Computed properties of Y4PdCu2Zn (R-3m)

The starting structure is a calculated one from the Alexandria database (agm004792289).

r2SCAN: meta-GGA DFT (our DFT code), gave the structure
HSE06: hybrid DFT (our DFT code), at the r2SCAN geometry
PBEsol: plane-wave DFT (our DFT code), relaxed for itself
SevenNet-l3i5: machine-learned potential, relaxed for itself

Computing times, on virtual CPUs of a shared AMD EPYC server
Method | k-points | One run
r2SCAN (our DFT code) | 9×9×9 | 86 s on 1 CPU
r2SCAN (VASP) | 9×9×9 | not given
PBEsol (our DFT code) | 9×9×9 | 48 s on 1 CPU
r2SCAN+rVV10 (our DFT code) | 9×9×9 | 80 s on 2 CPUs
HSE06 (our DFT code) | 9×9×9 | 46 s on 16 CPUs
SevenNet-l3i5 | n/a | under 1 s on 1 CPU
One run is the wall time to compute the 8-atom cell from scratch, at fixed geometry with those k-points, plus any analysis of its bands, orbitals and charges, which differs between methods.

HSE06 tends to make a metal's bands too wide and its moments too large, so a GGA is often nearer to measurement. The density of states is a broadened average over interpolated bands, and can be 20% or more from the value at the Fermi level itself.

{"space_group": "R-3m (No. 166, hexagonal axes)", "abc_angstrom": [4.945, 4.945, 24.254], "angles": [90, 90, 120], "sites": [["Cu", "6c", 0, 0, 0.2456], ["Zn", "3b", 0, 0, 0.5], ["Y", "6c", 0, 0, 0.1232], ["Y", "6c", 0, 0, 0.3736], ["Pd", "3a", 0, 0, 0]]}

Property | r2SCAN | HSE06 | PBEsol | SevenNet-l3i5
Formation energy (eV/atom) | −0.452 | n/a | −0.420 | −0.439
Volume per atom (Å³) | 21.40 | n/a | 20.70 | 21.77
Bulk modulus (GPa) | n/a | n/a | 80 | 70
Density of states at E_F (states/eV per atom) | 0.55 | 0.47 | 0.61 | n/a
Shear modulus (GPa) | n/a | n/a | 37 | 21
Debye temperature from elasticity (K) | n/a | n/a | 287 | 219
Highest phonon at Γ (cm⁻¹) | n/a | n/a | 167 | 160

It has no band gap in r2SCAN. It has none in HSE06 either.

At 0 K, PBEsol finds no imaginary vibration at the zone centre.